W3MoGe3Si5 (Cm)

The starting structure is that of WSi2 (I4/mmm), with 1/4 of the W replaced by Mo and 3/8 of the Si replaced by Ge in one ordered arrangement.

Method
VASP relaxed the cell in PBE, with PBE PAW potentials (Si, Ge_d, Mo_sv, W_sv), a 500 eV cutoff, Gaussian smearing of 0.1 eV. A copy was also relaxed with the machine-learned potential PET-MAD-S 1.6 and LAK (VASP).

Computing times, on virtual CPUs of a shared server
Method | k-points | One run
PBE (VASP) | 9×9×4 | 3.1 min on 4 CPUs
LAK (VASP) | 9×9×4 | 3.7 min on 8 CPUs
PET-MAD-S 1.6 | n/a | under 1 s on 1 CPU
One run is the wall time to compute the 12-atom cell from scratch, at fixed geometry with those k-points, plus any analysis of its bands, orbitals and charges, which differs between methods.

The density of states is a broadened average over interpolated bands, and can be 20% or more from the value at the Fermi level itself.

Structure
data_W3MoGe3Si5
_symmetry_space_group_name_H-M 'Cm'
_symmetry_Int_Tables_number 8
_cell_length_a 8.017
_cell_length_b 4.626
_cell_length_c 9.262
_cell_angle_alpha 90
_cell_angle_beta 90.03
_cell_angle_gamma 90
loop_
_atom_site_label
_atom_site_fract_x
_atom_site_fract_y
_atom_site_fract_z
Si1 0.3379 0 0.0044
Si2 0.1619 0 0.2498
Si3 0.3359 0 0.4966
Si4 0.6621 0 0.5046
Si5 0.8394 0 0.7459
Ge1 0.6659 0 0.9951
Ge2 0.8316 0 0.2534
Ge3 0.1683 0 0.7503
Mo1 0.4994 0 0.7473
W1 0.0008 0 0.9998
W2 0.4966 0 0.2525
W3 0 0 0.5003

Properties
Property | Method and value
Formation energy (eV/atom) | PBE gives −0.200, PET-MAD-S 1.6 gives −0.164
Bulk modulus (GPa) | PET-MAD-S 1.6 gives 189
Density of states within 0.4 eV of E_F (states/eV per atom) | PBE gives 0.18, LAK gives 0.11

Stability
At 0 K, PET-MAD-S 1.6 finds no imaginary vibration in a supercell of 48 atoms.